Crystal record: FeCo2SiGe (Pmma)

FeCo2SiGe was built from FeCo2Ge2 (Pmma) by replacing 50% of the Ge by Si in an ordered pattern.

Quantum ESPRESSO relaxed the cell in PBEsol, with GBRV 1.5 ultrasoft PBEsol pseudopotentials, cutoffs of 40 Ry for the orbitals and 320 Ry for the density, and Gaussian smearing of 0.1 eV. That geometry also served for r2SCAN (GPAW) and OFR2 (VASP). A copy was also relaxed with the machine-learned potential MACE-MPA-0.

Computing times, on virtual CPUs of a shared Intel Xeon server
Method | k-points | One run
PBEsol (Quantum ESPRESSO) | 6×8×5 | 2.6 min on 16 CPUs
r2SCAN (GPAW) | 6×8×5 | not given
OFR2 (VASP) | 6×8×5 | not given
MACE-MPA-0 | n/a | under 1 s on 1 CPU
PBEsol+DMFT (w2dynamics) | 10×8×6 | not given
One run is the wall time to compute the 10-atom cell from scratch, at fixed geometry with those k-points, plus any analysis of its bands, orbitals and charges, which differs between methods. DMFT's k-points and times are for primitive cells, which can have fewer atoms, and one run covers its bands and all the iterations of its loop.

OFR2 is an orbital-free form of r2SCAN, made for metals, which takes the density's Laplacian in place of the kinetic energy density. The density of states is a broadened average over interpolated bands, and can be 20% or more from the value at the Fermi level itself. The spins were started parallel, and another order may lie lower.

The crystal is orthorhombic (Pmma). Its primitive cell in POSCAR format:
FeCo2SiGe
1.0
4.827 0 0
0 3.7739 0
0 0 6.5048
Fe Co Ge Si
2 4 2 2
Direct
0.5 0 0
0 0 0
0.5 0.5 0.5
0 0.5 0.5
0.75 0.5 0.1644
0.25 0.5 0.8356
0.75 0 0.3771
0.25 0 0.6229
0.75 0.5 0.8091
0.25 0.5 0.1909

At 0 K, MACE-MPA-0 finds it unstable against strain. Its PBEsol energy of mixing from FeCo2Ge2 and FeCo2Si2 in the Pmma structure is +13 meV/atom.

Formation energy (eV/atom): PBEsol gives −0.320, MACE-MPA-0 gives −0.268
Spin moment per atom (μB): PBEsol gives 0.48, r2SCAN gives 0.64, OFR2 gives 0.51
Volume per atom (Å³): PBEsol gives 11.85, MACE-MPA-0 gives 12.33
Density of states within 0.4 eV of E_F (states/eV per atom): PBEsol gives 0.83, r2SCAN gives 0.62, OFR2 gives 0.74

It has no band gap in PBEsol, and the states at the Fermi level are mainly Co d and Fe d. Dynamical mean-field theory (PBEsol+DMFT in w2dynamics; U = 7.3 eV and J = 0.88 eV on Co d; U = 6.6 eV and J = 0.82 eV on Fe d) describes the paramagnet at 600 K. Such results depend on U and J. The paramagnet is a bad metal, in which d electrons of Fe scatter too strongly to form quasiparticles, so it has no mass enhancement. It has unscreened d moments of up to 1.8 μB.